Relaxed structures: Zr3Ta5C8

One point defect at a time was put into Zr3Ta5C8: C vacancy (site 6 of 8); Ta vacancy (site 2 of 5); Ta vacancy (site 4 of 5). The perfect cell has 48 atoms. Its lattice was held, and the atoms relaxed.

Zr3Ta5C8 (Cm), relaxed in r2SCAN:
{"group": "Cm", "cell": {"a": 5.567, "b": 3.214, "c": 21.132, "beta": 95.04}, "sites": [["C", "2a", 0.0636, 0, 0.1905], ["C", "2a", 0.0654, 0.5, 0.6962], ["C", "2a", 0.1856, 0.5, 0.0568], ["C", "2a", 0.1877, 0, 0.5631], ["C", "2a", 0.31, 0.5, 0.4302], ["C", "2a", 0.3123, 0, 0.9368], ["C", "2a", 0.4368, 0, 0.3104], ["C", "2a", 0.4386, 0.5, 0.816], ["Ta", "2a", 0.1235, 0, 0.371], ["Ta", "2a", 0.1256, 0.5, 0.8765], ["Ta", "2a", 0.2502, 0.5, 0.25], ["Ta", "2a", 0.2517, 0, 0.7552], ["Ta", "2a", 0.499, 0.5, 0.9973], ["Zr", "2a", 0.3746, 0, 0.1236], ["Zr", "2a", 0.3762, 0.5, 0.6283], ["Zr", "2a", 0.4993, 0, 0.4981]]}

Zr3Ta5C8 (Cm), relaxed in PBEsol:
{"group": "Cm", "cell": {"a": 5.531, "b": 3.193, "c": 21.001, "beta": 95.04}, "sites": [["C", "2a", 0.0615, 0, 0.1842], ["C", "2a", 0.0631, 0.5, 0.6895], ["C", "2a", 0.1877, 0.5, 0.0631], ["C", "2a", 0.1898, 0, 0.5695], ["C", "2a", 0.3123, 0.5, 0.4369], ["C", "2a", 0.3143, 0, 0.943], ["C", "2a", 0.4348, 0, 0.3042], ["C", "2a", 0.4365, 0.5, 0.8096], ["Ta", "2a", 0.0009, 0, 0.0025], ["Ta", "2a", 0.2485, 0.5, 0.245], ["Ta", "2a", 0.2498, 0, 0.7501], ["Ta", "2a", 0.3745, 0, 0.1236], ["Ta", "2a", 0.3764, 0.5, 0.6289], ["Zr", "2a", 0.0007, 0.5, 0.5019], ["Zr", "2a", 0.1238, 0, 0.3717], ["Zr", "2a", 0.1254, 0.5, 0.8763]]}

A neutral C vacancy (site 6 of 8) in Zr3Ta5C8 (Cm), 48-atom cell, relaxed in r2SCAN:
47
Lattice="0 -5.5666 0 -4.8208 2.7833 0 1.6069 -0.9278 -21.0504" pbc="T T T"
C -1.607 -2.783 -19.866
C -3.214 0 -19.866
C 0 0 -19.851
Zr -3.217 -1.858 -18.443
Zr 0 -1.852 -18.443
Zr -1.604 0.926 -18.448
C 0 -3.71 -17.035
C -1.608 -0.928 -17.035
C -3.213 1.855 -17.036
Ta -1.608 -2.787 -15.795
Ta -3.211 0.003 -15.795
Ta -0.004 0.002 -15.785
C -3.213 -1.856 -14.512
C 0.001 -1.856 -14.512
C -1.608 0.928 -14.511
Ta -0.006 -3.714 -13.232
Ta -1.608 -0.921 -13.232
Ta -3.204 1.85 -13.232
C -1.607 -2.787 -11.994
C -3.211 0.002 -11.994
C -0.002 0.001 -11.993
Zr -3.214 -1.856 -10.585
Zr 0 -1.855 -10.585
Zr -1.607 0.928 -10.533
C 0.007 -3.707 -9.174
C -1.607 -0.936 -9.174
C -3.221 1.86 -9.175
Zr -1.607 -2.707 -7.854
Zr -3.28 -0.038 -7.854
Zr 0.066 -0.038 -7.854
C -3.214 -1.856 -6.411
C 0 -1.855 -6.411
Ta 0.13 -3.637 -5.104
Ta -1.607 -1.077 -5.104
Ta -3.343 1.93 -5.106
C -1.607 -2.796 -3.901
C -3.203 0.006 -3.901
C -0.011 0.006 -3.901
Ta -1.608 0.928 -2.717
Ta -3.215 -1.856 -2.558
Ta 0 -1.855 -2.558
C -0.011 -3.718 -1.339
C -1.607 -0.915 -1.339
C -3.203 1.849 -1.34
Ta -1.606 -2.808 -0.046
Ta -3.192 0.012 -0.046
Ta -0.022 0.013 -0.046

A neutral C vacancy (site 6 of 8) in Zr3Ta5C8 (Cm), 48-atom cell, relaxed in PBEsol:
47
Lattice="0 -5.5306 0 -4.7896 2.7653 0 1.5965 -0.9218 -20.92" pbc="T T T"
C -1.597 -2.765 -19.738
C -3.193 0 -19.738
C 0 0 -19.724
Zr -3.196 -1.845 -18.328
Zr 0 -1.84 -18.328
Zr -1.594 0.92 -18.331
C 0 -3.686 -16.932
C -1.597 -0.922 -16.932
C -3.192 1.843 -16.933
Ta -1.598 -2.768 -15.699
Ta -3.192 0.002 -15.699
Ta -0.002 0.001 -15.69
C -3.193 -1.844 -14.42
C 0 -1.844 -14.42
C -1.597 0.922 -14.419
Ta -0.004 -3.689 -13.145
Ta -1.597 -0.917 -13.145
Ta -3.186 1.839 -13.145
C -1.597 -2.769 -11.912
C -3.19 0.002 -11.912
C -0.002 0.001 -11.911
Zr -3.193 -1.844 -10.519
Zr 0 -1.843 -10.519
Zr -1.596 0.922 -10.472
C 0.008 -3.682 -9.116
C -1.597 -0.931 -9.116
C -3.201 1.848 -9.117
Zr -1.597 -2.693 -7.807
Zr -3.256 -0.036 -7.807
Zr 0.063 -0.036 -7.806
C -3.193 -1.844 -6.38
C 0 -1.843 -6.38
Ta 0.118 -3.62 -5.08
Ta -1.596 -1.058 -5.08
Ta -3.31 1.911 -5.081
C -1.597 -2.775 -3.879
C -3.185 0.005 -3.879
C -0.009 0.005 -3.879
Ta -1.598 0.922 -2.684
Ta -3.194 -1.844 -2.555
Ta 0 -1.843 -2.555
C -0.011 -3.694 -1.33
C -1.596 -0.909 -1.33
C -3.182 1.837 -1.331
Ta -1.596 -2.784 -0.043
Ta -3.176 0.009 -0.043
Ta -0.016 0.009 -0.043

A neutral Ta vacancy (site 2 of 5) in Zr3Ta5C8 (Cm), 48-atom cell, relaxed in r2SCAN:
47
Lattice="0 -5.5666 0 -4.8208 2.7833 0 1.6069 -0.9278 -21.0504" pbc="T T T"
C -1.607 -2.783 -19.85
C 0 0 -19.85
C -3.214 0 -19.844
Zr 0.03 -1.873 -18.397
Zr -3.214 -1.819 -18.396
Zr -1.639 0.91 -18.396
C -0.089 -3.762 -17.066
C -3.214 -3.608 -17.066
C -1.519 -0.979 -17.068
Ta -1.606 -2.783 -15.83
Ta 0 -0.001 -15.83
C -1.56 -4.612 -14.473
C -3.214 -1.91 -14.473
C -0.047 -1.828 -14.472
Ta 0.038 -3.69 -13.292
Ta -1.643 -0.907 -13.291
Ta -3.213 1.812 -13.292
C -1.606 -2.784 -12
C -3.214 0 -11.995
C 0.001 0 -12
Zr -1.601 -4.635 -10.585
Zr -3.214 -1.863 -10.585
Zr -0.006 -1.852 -10.584
C 0.002 -3.71 -9.203
C -1.608 -0.927 -9.203
C -3.214 1.854 -9.203
Zr -1.607 -2.784 -7.829
Zr -3.213 0 -7.829
Zr 0 0 -7.829
C -1.607 -4.638 -6.398
C -3.214 -1.856 -6.398
C 0 -1.856 -6.397
Ta -3.214 -3.71 -5.15
Ta -0.001 -3.712 -5.15
Ta -1.607 -0.928 -5.148
C -1.607 -2.783 -3.87
C -3.214 0 -3.869
C 0 0 -3.87
Ta -1.606 -4.638 -2.597
Ta -3.214 -1.857 -2.597
Ta 0 -1.856 -2.601
C 0 -3.706 -1.32
C -1.604 -0.93 -1.32
C -3.218 1.853 -1.32
Ta 0 -5.56 -0.037
Ta -1.613 -2.787 -0.037
Ta -3.209 -0.003 -0.039

A neutral Ta vacancy (site 2 of 5) in Zr3Ta5C8 (Cm), 48-atom cell, relaxed in PBEsol:
47
Lattice="0 -5.5306 0 -4.7896 2.7653 0 1.5965 -0.9218 -20.92" pbc="T T T"
C -1.597 -2.765 -19.716
C -3.193 0 -19.71
C -0.001 0 -19.716
Zr 0.027 -1.859 -18.283
Zr -3.193 -1.811 -18.282
Zr -1.625 0.906 -18.282
C -0.073 -3.729 -16.955
C -3.193 -3.603 -16.955
C -1.525 -0.963 -16.957
Ta -1.596 -2.765 -15.724
Ta 0 -0.001 -15.724
C -1.563 -4.59 -14.395
C -3.193 -1.882 -14.395
C -0.034 -1.824 -14.395
Ta 0.036 -3.667 -13.205
Ta -1.63 -0.902 -13.205
Ta -3.192 1.803 -13.205
C -1.596 -2.766 -11.926
C -3.193 0 -11.916
C 0.001 0 -11.926
Zr -1.591 -4.606 -10.522
Zr -3.193 -1.85 -10.522
Zr -0.005 -1.84 -10.521
C 0.002 -3.686 -9.149
C -1.598 -0.921 -9.149
C -3.193 1.841 -9.149
Zr -1.596 -2.766 -7.782
Zr -3.192 0 -7.782
Zr 0 0 -7.782
C -1.596 -4.608 -6.368
C -3.193 -1.844 -6.368
C 0 -1.843 -6.367
Ta -3.193 -3.686 -5.121
Ta 0 -3.688 -5.121
Ta -1.596 -0.922 -5.12
C -1.597 -2.766 -3.849
C -3.193 0 -3.849
C 0 0 -3.849
Ta -1.596 -4.608 -2.581
Ta -3.193 -1.845 -2.581
Ta 0 -1.844 -2.584
C 0 -3.683 -1.307
C -1.593 -0.924 -1.307
C -3.197 1.841 -1.307
Ta 0 -5.524 -0.033
Ta -1.603 -2.768 -0.033
Ta -3.189 -0.003 -0.034

A neutral Ta vacancy (site 4 of 5) in Zr3Ta5C8 (Cm), 48-atom cell, relaxed in r2SCAN:
47
Lattice="0 -5.5666 0 -4.8208 2.7833 0 1.6069 -0.9278 -21.0504" pbc="T T T"
C -1.607 -2.787 -19.861
C -3.211 0.002 -19.861
C -0.003 0.002 -19.862
Zr -3.214 -1.855 -18.459
Zr 0 -1.856 -18.459
Zr -1.607 0.928 -18.441
C 0 -3.711 -17.039
C -1.607 -0.928 -17.039
C -3.214 1.856 -17.04
Ta -1.608 -2.78 -15.785
Ta -3.218 -0.001 -15.785
Ta 0.006 -0.004 -15.786
C -3.214 -1.855 -14.509
C 0 -1.856 -14.509
C -1.608 0.928 -14.51
Ta 0.002 -3.709 -13.241
Ta -1.608 -0.93 -13.241
Ta -3.217 1.857 -13.232
C -1.609 -2.784 -11.986
C -3.214 0.002 -11.986
C 0.002 -0.001 -11.986
Zr -0.009 -1.86 -10.542
Zr -3.214 -1.846 -10.542
Zr -1.599 0.923 -10.544
C 0 -3.711 -9.197
C -1.607 -0.928 -9.197
C -3.214 1.855 -9.177
Zr -1.633 -2.799 -7.779
Zr -3.214 0.03 -7.779
Zr 0.026 -0.015 -7.78
C -0.097 -1.912 -6.419
C -3.214 -1.743 -6.419
C -1.509 0.871 -6.421
Ta 0 -3.711 -5.204
Ta -1.606 -0.928 -5.204
C -1.56 -2.756 -3.821
C -3.214 -0.054 -3.821
C -0.047 0.027 -3.821
Ta -3.213 -1.918 -2.661
Ta 0.055 -1.825 -2.661
Ta -1.659 0.958 -2.66
C 0 -3.711 -1.343
C -1.607 -0.928 -1.343
C -3.214 1.855 -1.332
Ta -1.615 -2.787 -0.064
Ta -3.215 0.009 -0.064
Ta -4.813 2.779 -0.063

A neutral Ta vacancy (site 4 of 5) in Zr3Ta5C8 (Cm), 48-atom cell, relaxed in PBEsol:
47
Lattice="0 -5.5306 0 -4.7896 2.7653 0 1.5965 -0.9218 -20.92" pbc="T T T"
C -1.597 -2.768 -19.737
C -3.191 0.001 -19.737
C -0.002 0.001 -19.738
Zr -3.193 -1.843 -18.344
Zr 0 -1.844 -18.344
Zr -1.597 0.922 -18.33
C 0 -3.687 -16.938
C -1.597 -0.922 -16.938
C -3.193 1.844 -16.938
Ta -1.598 -2.762 -15.689
Ta -3.196 -0.001 -15.689
Ta 0.004 -0.002 -15.689
C -3.193 -1.843 -14.417
C 0 -1.844 -14.417
C -1.597 0.922 -14.417
Ta 0.001 -3.686 -13.154
Ta -1.597 -0.924 -13.154
Ta -3.195 1.845 -13.148
C -1.598 -2.766 -11.9
C -3.193 0.002 -11.9
C 0.001 -0.001 -11.901
Zr -3.193 -1.834 -10.476
Zr -0.008 -1.848 -10.476
Zr -1.589 0.918 -10.478
C 0 -3.687 -9.133
C -1.597 -0.922 -9.133
C -3.193 1.843 -9.115
Zr -1.62 -2.779 -7.73
Zr -3.193 0.027 -7.73
Zr 0.023 -0.013 -7.731
C -0.078 -1.889 -6.38
C -3.193 -1.753 -6.38
C -1.518 0.877 -6.381
Ta 0 -3.688 -5.162
Ta -1.596 -0.922 -5.162
C -1.562 -2.746 -3.817
C -3.193 -0.039 -3.817
C -0.034 0.019 -3.817
Ta -3.192 -1.902 -2.642
Ta 0.051 -1.815 -2.642
Ta -1.645 0.95 -2.641
C 0 -3.687 -1.342
C -1.596 -0.922 -1.342
C -3.193 1.843 -1.327
Ta -1.603 -2.769 -0.065
Ta -3.193 0.007 -0.065
Ta -4.783 2.761 -0.065
